Relaxed structures from a DFT study of C on P's site in BP (F-43m)

They can include metastable forms and reference structures, such as a clean host or a free molecule. Learned potentials proposed many of the starting structures, and made any amorphous part.

A periodic cell (B27CP26, charge -1), relaxed in r2SCAN with forces of up to 0.18 eV/Å left:
54
Lattice="-6.8043 0 6.8043 0 6.8043 6.8043 -6.8043 6.8043 0" pbc="T T T"
B -4.534 2.27 2.273
B -6.807 4.542 2.278
B -9.068 6.799 2.278
P -3.396 3.407 3.397
P -5.67 5.706 3.365
P -7.903 7.936 3.365
B -6.806 2.274 4.547
B -9.07 4.537 4.543
B -4.537 4.538 4.537
B -11.334 6.801 4.547
B -6.806 6.801 4.538
B -9.068 9.071 4.536
P -5.663 3.375 5.694
P -7.935 5.671 5.669
P -3.398 5.67 5.66
P -10.231 7.943 5.695
P -5.667 7.94 5.66
P -7.937 10.21 5.66
B -9.066 2.272 6.805
B -11.335 4.543 6.804
B -6.804 4.532 6.804
B -9.073 6.803 6.805
B -4.533 6.805 6.808
B -6.802 9.075 6.807
B -9.07 11.342 6.807
B -13.472 6.942 6.948
B -11.471 8.938 6.946
P -7.904 3.371 7.935
P -10.235 5.704 7.935
P -5.667 5.666 7.934
C -12.47 7.94 7.914
P -7.94 7.941 7.934
P -3.395 7.939 7.934
P -10.232 10.177 7.935
P -5.669 10.213 7.934
P -7.907 12.506 7.936
B -11.479 6.949 8.936
B -13.464 8.93 8.936
B -9.069 4.538 9.068
B -6.802 6.805 9.077
B -9.072 9.08 9.082
B -11.332 11.338 9.082
P -7.938 5.668 10.202
P -10.236 7.944 10.169
P -5.667 7.94 10.208
P -12.47 10.174 10.169
P -7.934 10.208 10.204
P -10.205 12.476 10.205
B -9.07 6.809 11.341
B -11.333 9.079 11.342
B -13.602 11.341 11.341
P -7.908 7.937 12.5
P -10.204 10.207 12.474
P -12.476 12.504 12.499

A periodic cell (B27CP26, charge +1), relaxed in r2SCAN with forces of up to 0.21 eV/Å left:
54
Lattice="-6.8043 0 6.8043 0 6.8043 6.8043 -6.8043 6.8043 0" pbc="T T T"
B -4.527 2.277 2.268
B -6.798 4.55 2.266
B -9.059 6.809 2.266
P -3.392 3.412 3.418
P -5.663 5.708 3.395
P -7.9 7.943 3.395
B -6.799 2.279 4.537
B -9.064 4.544 4.537
B -4.532 4.543 4.535
B -11.329 6.809 4.537
B -6.799 6.808 4.534
B -9.065 9.076 4.535
P -5.661 3.379 5.718
P -7.931 5.676 5.691
P -3.392 5.676 5.682
P -10.228 7.945 5.718
P -5.662 7.946 5.686
P -7.932 10.216 5.682
B -9.059 2.28 6.8
B -6.8 4.537 6.8
B -2.26 4.544 6.804
B -11.328 4.551 6.8
B -9.069 6.808 6.8
B -4.527 6.81 6.804
B -6.796 9.082 6.804
B -13.464 6.951 6.933
B -11.469 8.941 6.934
P -7.898 3.377 7.96
P -10.23 5.711 7.96
P -5.662 5.673 7.954
C -12.465 7.947 7.965
P -7.934 7.946 7.953
P -3.39 7.947 7.953
P -10.225 10.186 7.953
P -5.661 10.219 7.953
P -7.902 12.511 7.953
B -11.476 6.96 8.928
B -13.454 8.932 8.928
B -9.064 4.544 9.069
B -6.797 6.811 9.073
B -9.068 9.084 9.071
B -11.329 11.342 9.071
P -7.931 5.676 10.223
P -10.227 7.949 10.199
P -5.662 7.946 10.223
P -12.465 10.184 10.2
P -7.93 10.215 10.226
P -10.198 12.482 10.226
B -9.064 6.815 11.339
B -11.328 9.084 11.338
B -13.596 11.349 11.339
P -7.9 7.947 12.522
P -10.197 10.216 12.495
P -12.467 12.513 12.522

A periodic cell (B64CP63, charge +1), relaxed in r2SCAN with forces of up to 0.28 eV/Å left:
128
Lattice="-9.0723 0 9.0723 0 9.0723 9.0723 -9.0723 9.0723 0" pbc="T T T"
B -4.532 2.274 2.276
B -6.803 4.542 2.276
B -2.251 4.525 2.273
B -9.072 6.814 2.277
B -4.552 6.824 2.273
B -11.333 9.078 2.276
P -3.396 3.399 3.409
P -5.67 5.671 3.409
P -7.941 7.966 3.375
P -10.171 10.199 3.375
B -6.805 2.271 4.546
B -9.073 4.541 4.545
B -4.538 4.539 4.545
B -11.338 6.811 4.541
B -6.807 6.825 4.527
B -2.267 6.81 4.545
B -13.608 9.077 4.545
B -9.073 9.078 4.537
B -4.553 9.079 4.526
B -11.324 11.344 4.527
P -5.673 3.396 5.685
P -7.938 5.665 5.677
P -3.403 5.667 5.676
P -10.205 7.935 5.675
P -5.67 7.934 5.671
P -12.474 10.203 5.677
P -7.938 10.203 5.671
P -10.207 12.471 5.671
B -9.075 2.275 6.82
B -11.341 4.542 6.809
B -6.809 4.524 6.829
B -13.607 6.808 6.81
B -9.074 6.807 6.81
B -4.536 6.808 6.813
B -15.875 9.076 6.82
B -11.342 9.076 6.81
B -6.803 9.076 6.807
B -2.25 9.08 6.829
B -13.625 11.342 6.829
B -9.072 11.345 6.807
B -11.341 13.613 6.813
B -9.068 15.897 6.829
P -10.206 5.662 7.946
P -5.673 5.66 7.948
P -12.478 7.933 7.947
P -7.939 7.935 7.942
P -3.397 7.936 7.947
P -10.207 10.202 7.942
P -5.669 10.204 7.942
P -12.482 12.468 7.947
P -7.937 12.471 7.942
P -10.205 14.743 7.947
P -7.94 3.36 7.984
P -14.779 10.2 7.983
B -11.333 2.276 9.077
B -13.607 4.542 9.077
B -9.076 4.536 9.077
B -15.873 6.815 9.078
B -11.342 6.807 9.077
B -6.806 6.807 9.079
B -13.616 9.076 9.078
B -9.074 9.075 9.079
B -4.533 9.078 9.079
B -11.343 11.343 9.08
B -6.802 11.345 9.079
B -13.626 13.596 9.085
B -9.071 13.614 9.079
B -11.322 15.898 9.084
B -18.005 9.216 9.221
B -16.016 11.213 9.221
P -10.169 3.361 10.212
P -12.474 5.665 10.212
P -7.94 5.662 10.213
P -10.209 7.933 10.213
P -5.67 7.935 10.212
P -14.779 7.967 10.212
C -17.013 10.195 10.225
P -12.48 10.201 10.214
P -7.939 10.203 10.211
P -3.397 10.204 10.213
P -14.781 12.432 10.217
P -10.207 12.47 10.213
P -5.668 12.472 10.213
P -12.475 14.738 10.212
P -7.937 14.74 10.213
P -10.17 17.04 10.217
B -16.02 9.221 11.206
B -17.999 11.209 11.205
B -9.074 6.806 11.348
B -11.344 9.075 11.348
B -6.805 9.077 11.348
B -9.072 11.343 11.348
B -15.875 13.61 11.35
B -11.34 13.613 11.348
B -13.607 15.881 11.348
B -13.615 11.347 11.35
P -14.78 10.203 12.445
P -17.007 12.433 12.445
P -10.206 5.661 12.481
P -12.481 7.934 12.481
P -7.939 7.933 12.481
P -10.208 10.202 12.482
P -5.669 10.203 12.481
P -12.476 12.468 12.48
P -7.938 12.471 12.482
P -14.745 14.737 12.479
P -10.205 14.739 12.48
P -12.473 17.008 12.479
B -9.072 9.077 13.618
B -15.873 11.349 13.61
B -11.341 11.345 13.617
B -18.141 13.597 13.598
B -13.609 13.612 13.614
B -15.876 15.881 13.617
P -12.475 10.201 14.749
P -14.744 12.469 14.747
P -17.011 14.737 14.749
P -12.475 14.737 14.744
P -10.204 7.936 14.756
P -7.939 10.202 14.756
P -10.206 12.468 14.752
P -14.744 17.006 14.752
B -13.606 11.347 15.883
B -15.874 13.615 15.883
P -12.47 12.469 17.019
P -14.742 14.74 17.018
P -10.168 10.201 17.057
P -17.009 17.039 17.056

A periodic cell (B64CP63, charge -1), relaxed in r2SCAN:
128
Lattice="-9.0723 0 9.0723 0 9.0723 9.0723 -9.0723 9.0723 0" pbc="T T T"
B -4.533 2.267 2.266
B -6.806 4.54 2.266
B -9.076 6.81 2.272
B -11.335 9.069 2.272
P -3.396 3.4 3.4
P -5.671 5.675 3.4
P -7.942 7.976 3.365
P -10.167 10.203 3.363
B -4.536 -0.001 4.536
B -6.806 2.267 4.539
B -9.074 4.537 4.536
B -4.537 4.534 4.536
B -11.341 6.806 4.537
B -6.808 6.822 4.519
B -2.267 6.804 4.536
B -9.076 9.069 4.531
B -11.323 11.335 4.519
P -5.672 3.4 5.676
P -7.938 5.67 5.67
P -3.402 5.669 5.67
P -10.205 7.94 5.669
P -5.671 7.939 5.665
P -12.475 10.206 5.67
P -7.938 10.206 5.662
P -10.204 12.472 5.664
B -9.077 2.273 6.807
B -11.342 4.539 6.804
B -6.809 4.518 6.822
B -13.608 6.805 6.804
B -9.073 6.805 6.803
B -4.536 6.804 6.805
B -15.873 9.069 6.809
B -11.341 9.071 6.804
B -6.805 9.074 6.801
B -13.627 11.336 6.823
B -9.071 11.339 6.801
B -11.34 13.607 6.806
B -6.803 13.609 6.805
P -10.206 5.67 7.938
P -5.672 5.664 7.94
P -12.476 7.94 7.939
P -7.937 7.938 7.938
P -3.396 7.94 7.94
P -10.207 10.207 7.938
P -5.669 10.205 7.938
P -12.48 12.472 7.941
P -7.94 12.475 7.938
P -10.204 14.747 7.94
P -7.943 3.364 7.976
P -14.782 10.203 7.977
B -11.336 2.273 9.067
B -13.609 4.537 9.07
B -9.077 4.533 9.068
B -15.873 6.81 9.068
B -11.341 6.805 9.07
B -6.806 6.801 9.074
B -13.614 9.069 9.069
B -9.073 9.072 9.072
B -4.533 9.074 9.074
B -11.344 11.339 9.074
B -6.804 11.341 9.072
B -13.627 13.59 9.078
B -9.07 13.612 9.074
B -11.322 15.895 9.076
B -18.005 9.214 9.211
B -16.019 11.2 9.213
P -10.169 3.365 10.202
P -12.475 5.67 10.206
P -7.939 5.662 10.206
P -10.207 7.937 10.208
P -5.67 7.938 10.205
P -14.78 7.975 10.203
C -17.011 10.207 10.205
P -12.483 10.206 10.207
P -7.938 10.206 10.205
P -3.394 10.207 10.206
P -14.782 12.435 10.211
P -10.207 12.475 10.205
P -5.669 12.475 10.207
P -12.474 14.742 10.206
P -7.938 14.751 10.207
P -10.167 17.049 10.21
B -16.014 9.21 11.203
B -18.005 11.202 11.2
B -11.323 4.519 11.335
B -13.626 6.821 11.337
B -9.072 6.801 11.339
B -4.536 6.805 11.341
B -11.343 9.074 11.339
B -6.804 9.072 11.341
B -13.613 11.345 11.345
B -9.072 11.341 11.341
B -15.873 13.605 11.344
B -11.34 13.609 11.342
P -14.779 10.211 12.438
P -17.006 12.436 12.436
P -10.205 5.663 12.473
P -12.479 7.939 12.473
P -7.94 7.937 12.474
P -10.207 10.206 12.475
P -5.67 10.207 12.474
P -12.476 12.475 12.474
P -7.937 12.475 12.475
P -14.743 14.742 12.474
P -10.206 14.745 12.474
P -12.473 17.012 12.473
B -6.803 6.805 13.609
B -13.625 9.077 13.591
B -9.071 9.074 13.611
B -15.872 11.345 13.604
B -11.341 11.343 13.609
B -18.139 13.591 13.591
B -13.608 13.61 13.609
P -10.204 7.94 14.748
P -12.474 10.207 14.743
P -14.743 12.475 14.741
P -10.207 12.476 14.744
P -17.01 14.743 14.743
P -12.475 14.744 14.742
P -14.743 17.012 14.744
P -7.939 10.207 14.75
B -11.322 9.077 15.894
B -13.608 11.342 15.876
B -18.14 15.894 15.895
P -10.169 10.212 17.048
P -12.474 12.475 17.011
P -14.743 14.745 17.011
P -17.007 17.049 17.049

A periodic cell (B27CP26, charge +1), relaxed in HSE06:
54
Lattice="-6.8043 0 6.8043 0 6.8043 6.8043 -6.8043 6.8043 0" pbc="T T T"
B -4.527 2.277 2.268
B -6.798 4.55 2.266
B -9.059 6.809 2.266
P -3.392 3.412 3.418
P -5.663 5.708 3.395
P -7.9 7.943 3.395
B -6.799 2.279 4.537
B -9.064 4.544 4.537
B -4.532 4.543 4.535
B -11.329 6.809 4.537
B -6.799 6.808 4.534
B -9.065 9.076 4.535
P -5.661 3.379 5.718
P -7.931 5.676 5.691
P -3.392 5.676 5.682
P -10.228 7.945 5.718
P -5.662 7.946 5.686
P -7.932 10.216 5.682
B -9.059 2.28 6.8
B -6.8 4.537 6.8
B -2.26 4.544 6.804
B -11.328 4.551 6.8
B -9.069 6.808 6.8
B -4.527 6.81 6.804
B -6.796 9.082 6.804
B -13.464 6.951 6.933
B -11.469 8.941 6.934
P -7.898 3.377 7.96
P -10.23 5.711 7.96
P -5.662 5.673 7.954
C -12.465 7.947 7.965
P -7.934 7.946 7.953
P -3.39 7.947 7.953
P -10.225 10.186 7.953
P -5.661 10.219 7.953
P -7.902 12.511 7.953
B -11.476 6.96 8.928
B -13.454 8.932 8.928
B -9.064 4.544 9.069
B -6.797 6.811 9.073
B -9.068 9.084 9.071
B -11.329 11.342 9.071
P -7.931 5.676 10.223
P -10.227 7.949 10.199
P -5.662 7.946 10.223
P -12.465 10.184 10.2
P -7.93 10.215 10.226
P -10.198 12.482 10.226
B -9.064 6.815 11.339
B -11.328 9.084 11.338
B -13.596 11.349 11.339
P -7.9 7.947 12.522
P -10.197 10.216 12.495
P -12.467 12.513 12.522

A periodic cell (B27CP26, charge -1), relaxed in HSE06:
54
Lattice="-6.8043 0 6.8043 0 6.8043 6.8043 -6.8043 6.8043 0" pbc="T T T"
B -4.534 2.27 2.273
B -6.807 4.542 2.278
B -9.068 6.799 2.278
P -3.396 3.407 3.397
P -5.67 5.706 3.365
P -7.903 7.936 3.365
B -6.806 2.274 4.547
B -9.07 4.537 4.543
B -4.537 4.538 4.537
B -11.334 6.801 4.547
B -6.806 6.801 4.538
B -9.068 9.071 4.536
P -5.663 3.375 5.694
P -7.935 5.671 5.669
P -3.398 5.67 5.66
P -10.231 7.943 5.695
P -5.667 7.94 5.66
P -7.937 10.21 5.66
B -9.066 2.272 6.805
B -11.335 4.543 6.804
B -6.804 4.532 6.804
B -9.073 6.803 6.805
B -4.533 6.805 6.808
B -6.802 9.075 6.807
B -9.07 11.342 6.807
B -13.472 6.942 6.948
B -11.471 8.938 6.946
P -7.904 3.371 7.935
P -10.235 5.704 7.935
P -5.667 5.666 7.934
C -12.47 7.94 7.914
P -7.94 7.941 7.934
P -3.395 7.939 7.934
P -10.232 10.177 7.935
P -5.669 10.213 7.934
P -7.907 12.506 7.936
B -11.479 6.949 8.936
B -13.464 8.93 8.936
B -9.069 4.538 9.068
B -6.802 6.805 9.077
B -9.072 9.08 9.082
B -11.332 11.338 9.082
P -7.938 5.668 10.202
P -10.236 7.944 10.169
P -5.667 7.94 10.208
P -12.47 10.174 10.169
P -7.934 10.208 10.204
P -10.205 12.476 10.205
B -9.07 6.809 11.341
B -11.333 9.079 11.342
B -13.602 11.341 11.341
P -7.908 7.937 12.5
P -10.204 10.207 12.474
P -12.476 12.504 12.499

A periodic cell (B27CP26, net moment 1 μB), relaxed in HSE06:
54
Lattice="-6.8043 0 6.8043 0 6.8043 6.8043 -6.8043 6.8043 0" pbc="T T T"
P -3.401 3.402 3.4
P -5.673 5.7 3.371
P -7.908 7.932 3.371
B -2.269 2.262 4.527
B -4.541 4.534 4.527
B -6.809 6.797 4.527
P -5.669 3.37 5.697
P -7.939 5.667 5.671
P -3.401 5.665 5.663
P -10.236 7.936 5.697
P -5.671 7.936 5.664
P -7.941 10.206 5.662
B -6.809 4.527 6.793
B -2.269 4.533 6.796
B -9.078 6.798 6.793
B -4.537 6.8 6.797
B -6.806 9.071 6.797
B -13.474 6.938 6.93
B -11.477 8.931 6.933
P -7.908 3.367 7.938
P -10.239 5.7 7.939
P -5.671 5.662 7.935
C -12.472 7.937 7.933
P -7.944 7.936 7.935
P -3.399 7.936 7.935
P -10.235 10.174 7.936
P -5.671 10.209 7.935
P -7.911 12.502 7.935
B -11.486 6.95 8.922
B -13.465 8.923 8.924
B -9.074 4.533 9.061
B -6.805 6.801 9.067
B -9.076 9.075 9.068
B -4.537 9.07 9.066
B -11.337 11.333 9.068
B -6.81 11.342 9.067
B -9.07 13.601 9.068
P -7.942 5.664 10.203
P -10.238 7.94 10.176
P -5.671 7.936 10.208
P -12.473 10.172 10.176
P -7.939 10.204 10.206
P -10.208 12.472 10.206
B -6.802 4.534 11.332
B -9.073 6.804 11.331
B -11.337 9.074 11.331
B -6.81 9.074 11.338
B -9.073 11.338 11.335
B -11.338 13.602 11.338
P -7.911 7.935 12.502
P -10.207 10.204 12.474
P -12.478 12.501 12.502
B -9.069 9.074 13.597
B -11.337 11.344 13.597

A periodic cell (B27CP26, charge +1), relaxed in DD-RSH-CAM:
54
Lattice="-6.8043 0 6.8043 0 6.8043 6.8043 -6.8043 6.8043 0" pbc="T T T"
B -4.527 2.277 2.268
B -6.798 4.55 2.266
B -9.059 6.809 2.266
P -3.392 3.412 3.418
P -5.663 5.708 3.395
P -7.9 7.943 3.395
B -6.799 2.279 4.537
B -9.064 4.544 4.537
B -4.532 4.543 4.535
B -11.329 6.809 4.537
B -6.799 6.808 4.534
B -9.065 9.076 4.535
P -5.661 3.379 5.718
P -7.931 5.676 5.691
P -3.392 5.676 5.682
P -10.228 7.945 5.718
P -5.662 7.946 5.686
P -7.932 10.216 5.682
B -9.059 2.28 6.8
B -6.8 4.537 6.8
B -2.26 4.544 6.804
B -11.328 4.551 6.8
B -9.069 6.808 6.8
B -4.527 6.81 6.804
B -6.796 9.082 6.804
B -13.464 6.951 6.933
B -11.469 8.941 6.934
P -7.898 3.377 7.96
P -10.23 5.711 7.96
P -5.662 5.673 7.954
C -12.465 7.947 7.965
P -7.934 7.946 7.953
P -3.39 7.947 7.953
P -10.225 10.186 7.953
P -5.661 10.219 7.953
P -7.902 12.511 7.953
B -11.476 6.96 8.928
B -13.454 8.932 8.928
B -9.064 4.544 9.069
B -6.797 6.811 9.073
B -9.068 9.084 9.071
B -11.329 11.342 9.071
P -7.931 5.676 10.223
P -10.227 7.949 10.199
P -5.662 7.946 10.223
P -12.465 10.184 10.2
P -7.93 10.215 10.226
P -10.198 12.482 10.226
B -9.064 6.815 11.339
B -11.328 9.084 11.338
B -13.596 11.349 11.339
P -7.9 7.947 12.522
P -10.197 10.216 12.495
P -12.467 12.513 12.522

A periodic cell (B27CP26, charge -1), relaxed in DD-RSH-CAM:
54
Lattice="-6.8043 0 6.8043 0 6.8043 6.8043 -6.8043 6.8043 0" pbc="T T T"
B -4.534 2.27 2.273
B -6.807 4.542 2.278
B -9.068 6.799 2.278
P -3.396 3.407 3.397
P -5.67 5.706 3.365
P -7.903 7.936 3.365
B -6.806 2.274 4.547
B -9.07 4.537 4.543
B -4.537 4.538 4.537
B -11.334 6.801 4.547
B -6.806 6.801 4.538
B -9.068 9.071 4.536
P -5.663 3.375 5.694
P -7.935 5.671 5.669
P -3.398 5.67 5.66
P -10.231 7.943 5.695
P -5.667 7.94 5.66
P -7.937 10.21 5.66
B -9.066 2.272 6.805
B -11.335 4.543 6.804
B -6.804 4.532 6.804
B -9.073 6.803 6.805
B -4.533 6.805 6.808
B -6.802 9.075 6.807
B -9.07 11.342 6.807
B -13.472 6.942 6.948
B -11.471 8.938 6.946
P -7.904 3.371 7.935
P -10.235 5.704 7.935
P -5.667 5.666 7.934
C -12.47 7.94 7.914
P -7.94 7.941 7.934
P -3.395 7.939 7.934
P -10.232 10.177 7.935
P -5.669 10.213 7.934
P -7.907 12.506 7.936
B -11.479 6.949 8.936
B -13.464 8.93 8.936
B -9.069 4.538 9.068
B -6.802 6.805 9.077
B -9.072 9.08 9.082
B -11.332 11.338 9.082
P -7.938 5.668 10.202
P -10.236 7.944 10.169
P -5.667 7.94 10.208
P -12.47 10.174 10.169
P -7.934 10.208 10.204
P -10.205 12.476 10.205
B -9.07 6.809 11.341
B -11.333 9.079 11.342
B -13.602 11.341 11.341
P -7.908 7.937 12.5
P -10.204 10.207 12.474
P -12.476 12.504 12.499

A periodic cell (B27CP26, net moment 1 μB), relaxed in DD-RSH-CAM:
54
Lattice="-6.8043 0 6.8043 0 6.8043 6.8043 -6.8043 6.8043 0" pbc="T T T"
P -3.401 3.402 3.4
P -5.673 5.7 3.371
P -7.908 7.932 3.371
B -2.269 2.262 4.527
B -4.541 4.534 4.527
B -6.809 6.797 4.527
P -5.669 3.37 5.697
P -7.939 5.667 5.671
P -3.401 5.665 5.663
P -10.236 7.936 5.697
P -5.671 7.936 5.664
P -7.941 10.206 5.662
B -6.809 4.527 6.793
B -2.269 4.533 6.796
B -9.078 6.798 6.793
B -4.537 6.8 6.797
B -6.806 9.071 6.797
B -13.474 6.938 6.93
B -11.477 8.931 6.933
P -7.908 3.367 7.938
P -10.239 5.7 7.939
P -5.671 5.662 7.935
C -12.472 7.937 7.933
P -7.944 7.936 7.935
P -3.399 7.936 7.935
P -10.235 10.174 7.936
P -5.671 10.209 7.935
P -7.911 12.502 7.935
B -11.486 6.95 8.922
B -13.465 8.923 8.924
B -9.074 4.533 9.061
B -6.805 6.801 9.067
B -9.076 9.075 9.068
B -4.537 9.07 9.066
B -11.337 11.333 9.068
B -6.81 11.342 9.067
B -9.07 13.601 9.068
P -7.942 5.664 10.203
P -10.238 7.94 10.176
P -5.671 7.936 10.208
P -12.473 10.172 10.176
P -7.939 10.204 10.206
P -10.208 12.472 10.206
B -6.802 4.534 11.332
B -9.073 6.804 11.331
B -11.337 9.074 11.331
B -6.81 9.074 11.338
B -9.073 11.338 11.335
B -11.338 13.602 11.338
P -7.911 7.935 12.502
P -10.207 10.204 12.474
P -12.478 12.501 12.502
B -9.069 9.074 13.597
B -11.337 11.344 13.597
